Relaxed structures: LaNi2As2

Films of LaNi2As2 with (100) faces were cut to different thicknesses. Each has the bulk's composition, and bare surfaces. Indices refer to the conventional cell of the ordered crystal (P4/nmm). The in-plane lattice was held at the bulk's, and all atoms relaxed.

LaNi2As2 (P4/nmm), relaxed in PBE (VASP):
{"group": "P4/nmm", "origin": 2, "cell": {"a": 4.273, "c": 9.487}, "sites": [["As", "2a", 0.25, 0.75, 0], ["As", "2c", 0.25, 0.25, 0.3722], ["La", "2c", 0.25, 0.25, 0.7469], ["Ni", "2b", 0.25, 0.75, 0.5], ["Ni", "2c", 0.25, 0.25, 0.1166]]}

The (100) surface of LaNi2As2 (P4/nmm), 4.3 Å film, relaxed in PBE (VASP):
10
Lattice="4.2728 0 0 0 9.4872 0 0 0 15.1364" pbc="T T F"
As 2.136 0.069 6.189
As 0 3.436 6.456
La 0 7.347 6.645
Ni 0 1.031 6.709
Ni 2.136 4.461 6.946
Ni 0 5.026 8.19
Ni 2.136 8.456 8.427
La 2.136 2.14 8.492
As 2.136 6.051 8.68
As 0 9.418 8.947

The (100) surface of LaNi2As2 (P4/nmm), 6.4 Å film, relaxed in PBE (VASP):
15
Lattice="4.2728 0 0 0 9.4872 0 0 0 17.2727" pbc="T T F"
As 2.136 9.436 6.236
As 0 3.536 6.506
Ni 0 1.073 6.569
La 0 7.176 6.566
Ni 2.136 4.593 6.91
As 0 0.001 8.636
La 2.136 2.294 8.636
Ni 0 4.789 8.636
As 2.136 6.138 8.636
Ni 2.136 8.541 8.636
Ni 2.136 4.593 10.363
Ni 0 1.073 10.704
La 0 7.176 10.706
As 0 3.536 10.766
As 2.136 9.436 11.036

The (100) surface of LaNi2As2 (P4/nmm), 8.5 Å film, relaxed in PBE (VASP):
20
Lattice="4.2728 0 0 0 9.4872 0 0 0 19.4091" pbc="T T F"
As 2.136 9.442 6.217
As 0 3.551 6.453
Ni 0 1.055 6.554
La 0 7.116 6.635
Ni 2.136 4.597 6.898
Ni 0 4.775 8.532
Ni 2.136 8.431 8.52
La 2.136 2.306 8.554
As 0 9.478 8.645
As 2.136 6.008 8.769
As 0 3.479 10.64
As 2.136 0.009 10.764
Ni 0 1.057 10.889
Ni 2.136 4.713 10.877
La 0 7.181 10.855
Ni 0 4.89 12.511
La 2.136 2.371 12.774
Ni 2.136 8.432 12.855
As 2.136 5.936 12.956
As 0 0.045 13.192
